Relaxed structures: Hf2Ta2NbC5

Biaxial strain was applied to Hf2Ta2NbC5 in the (0001) plane. Positive strain is tensile. Indices refer to the conventional cell of the ordered crystal (R-3m). The atoms and the rest of the lattice relaxed, so that the only stress is the imposed one.

Hf2Ta2NbC5 (R-3m), -2% biaxial strain in the (0001) plane, relaxed in PBEsol (Quantum ESPRESSO):
{"group": "R-3m", "cell": {"a": 3.123, "c": 39.537}, "sites": [["C", "3b", 0, 0, 0.5], ["C", "6c", 0, 0, 0.0973], ["C", "6c", 0, 0, 0.3004], ["Hf", "6c", 0, 0, 0.2008], ["Nb", "3a", 0, 0, 0], ["Ta", "6c", 0, 0, 0.3984]]}

Hf2Ta2NbC5 (R-3m), -1% biaxial strain in the (0001) plane, relaxed in PBEsol (Quantum ESPRESSO):
{"group": "R-3m", "cell": {"a": 3.155, "c": 39.276}, "sites": [["C", "3b", 0, 0, 0.5], ["C", "6c", 0, 0, 0.0973], ["C", "6c", 0, 0, 0.3004], ["Hf", "6c", 0, 0, 0.2009], ["Nb", "3a", 0, 0, 0], ["Ta", "6c", 0, 0, 0.3983]]}

Hf2Ta2NbC5 (R-3m), +1% biaxial strain in the (0001) plane, relaxed in PBEsol (Quantum ESPRESSO):
{"group": "R-3m", "cell": {"a": 3.218, "c": 38.77}, "sites": [["C", "3b", 0, 0, 0.5], ["C", "6c", 0, 0, 0.0972], ["C", "6c", 0, 0, 0.3004], ["Hf", "6c", 0, 0, 0.201], ["Nb", "3a", 0, 0, 0], ["Ta", "6c", 0, 0, 0.3981]]}

Hf2Ta2NbC5 (R-3m), +2% biaxial strain in the (0001) plane, relaxed in PBEsol (Quantum ESPRESSO):
{"group": "R-3m", "cell": {"a": 3.25, "c": 38.525}, "sites": [["C", "3b", 0, 0, 0.5], ["C", "6c", 0, 0, 0.0971], ["C", "6c", 0, 0, 0.3004], ["Hf", "6c", 0, 0, 0.201], ["Nb", "3a", 0, 0, 0], ["Ta", "6c", 0, 0, 0.398]]}

Hf2Ta2NbC5 (R-3m), +2% biaxial strain in the (0001) plane, other dimensions held, relaxed in PBEsol (Quantum ESPRESSO):
{"group": "R-3m", "cell": {"a": 3.25, "c": 39.02}, "sites": [["C", "3b", 0, 0, 0.5], ["C", "6c", 0, 0, 0.0971], ["C", "6c", 0, 0, 0.3004], ["Hf", "6c", 0, 0, 0.201], ["Nb", "3a", 0, 0, 0], ["Ta", "6c", 0, 0, 0.3981]]}
